Ge5OSe4 (I4/mmm)

This crystal was modelled from Pb5OS4 (I4/mmm; itself made from PbS by substitution) by replacing Pb by Ca, then replacing S by Se, then replacing Ca by Ge.

PBEsol: plane-wave DFT (VASP), gave the structure
SevenNet-l3i5: machine-learned potential, relaxed for itself

Computing times, on virtual CPUs of a shared server
Method | k-points | One run
PBEsol (VASP) | 7×7×7 | 3.5 min on 2 CPUs
SevenNet-l3i5 | n/a | under 1 s on 1 CPU
One run is the wall time to compute the 10-atom cell from scratch, at fixed geometry with those k-points, plus any analysis of its bands, orbitals and charges, which differs between methods.

A machine-learned potential finds that this structure, once disturbed, distorts and gains at least 152 meV per atom.

The crystal is tetragonal (I4/mmm). Its primitive cell in JSON:
{"lattice_angstrom": [[0.0, -3.8611, 0.0], [-3.8611, 0.0, 0.0], [1.9306, -1.9306, -13.4424]], "species": ["O", "Se", "Se", "Se", "Se", "Ge", "Ge", "Ge", "Ge", "Ge"], "fractional": [[0.5, 0.5, 0.0], [0.9015, 0.0985, 0.1969], [0.3025, 0.6975, 0.395], [0.6975, 0.3025, 0.605], [0.0985, 0.9015, 0.8031], [0.578, 0.422, 0.8441], [0.0, 0.0, 0.0], [0.422, 0.578, 0.1559], [0.798, 0.202, 0.4039], [0.202, 0.798, 0.5961]]}

Property | PBEsol | SevenNet-l3i5
Formation energy (eV/atom) | −0.251 | −0.211
Volume per atom (Å³) | 20.04 | 21.71

It has no band gap in PBEsol.

At 0 K, SevenNet-l3i5 finds it unstable, with imaginary vibration at the zone centre (down to 211i cm⁻¹).